Hf3ZnAl3Si2 (P-62m)

Hf3ZnAl3Si2 was modelled from Sc3ZnAl3Si2 (P-62m) by replacing Sc by Hf.

Method
We optimised the atoms and lattice with plane-wave r2SCAN in our DFT code, keeping the symmetry. For comparison we relaxed it with PBEsol (our DFT code).

Computing times, on virtual CPUs of a shared AMD EPYC server
Method | k-points | One run
r2SCAN (our DFT code) | 6×6×8 | 58 s on 1 CPU
PBEsol (our DFT code) | 6×6×8 | 38 s on 1 CPU
TPSS (VASP) | 6×6×8 | not given
mTASK (VASP) | 6×6×8 | not given
HSE06 (our DFT code) | 6×6×8 | 73 s on 6 CPUs
One run is the wall time to compute the 9-atom cell from scratch, at fixed geometry with those k-points, plus any analysis of its bands, orbitals and charges, which differs between methods.

The resistivity is only the part that phonons cause in a perfect, ordered crystal, by the Boltzmann equation with harmonic phonons and no thermal expansion. In tests, half of 74 compounds measured 1.1 to 2 times r2SCAN's value, or 1.2 to 2.1 times PBEsol's, in part from their defects. A quarter measured more, carbides often several times as much, and a few about a third less than was computed. Spin-orbit coupling is left out, and can matter with Hf: in tests with Ta, W, Re, Ir and Pt, leaving it out put the resistivity 4 to 36% low. The mean over directions is the inverse of the mean conductivity, and is near a polycrystal's value.

Structure
The crystal is hexagonal (P-62m). Its primitive cell in JSON:
{"lattice_angstrom": [[6.7553, 0.0, 0.0], [-3.3776, 5.8503, 0.0], [0.0, 0.0, 3.728]], "species": ["Al", "Al", "Al", "Si", "Si", "Hf", "Hf", "Hf", "Zn"], "fractional": [[0.7435, 0.0, 0.5], [0.2565, 0.2565, 0.5], [0.0, 0.7435, 0.5], [0.3333, 0.6667, 0.5], [0.6667, 0.3333, 0.5], [0.4005, 0.0, 0.0], [0.5995, 0.5995, 0.0], [0.0, 0.4005, 0.0], [0.0, 0.0, 0.0]]}

Properties
Property | Method and value
Formation energy (eV/atom) | r2SCAN gives −0.488, PBEsol gives −0.498
Volume per atom (Å³) | r2SCAN gives 16.37, PBEsol gives 16.19
Resistivity from phonons at 300 K (mean over directions), in μΩ cm | r2SCAN gives 74.1, PBEsol gives 75.0
Bulk modulus (GPa) | PBEsol gives 134

It has no band gap in r2SCAN, and the states at the Fermi level are mainly Hf d. It has none in HSE06 either.

Stability
At 0 K, r2SCAN finds no imaginary vibration in a supercell of 108 atoms, though the machine-learned potential PET-OMat-S finds it unstable, with imaginary vibration in a supercell of 72 atoms (down to 26i cm⁻¹).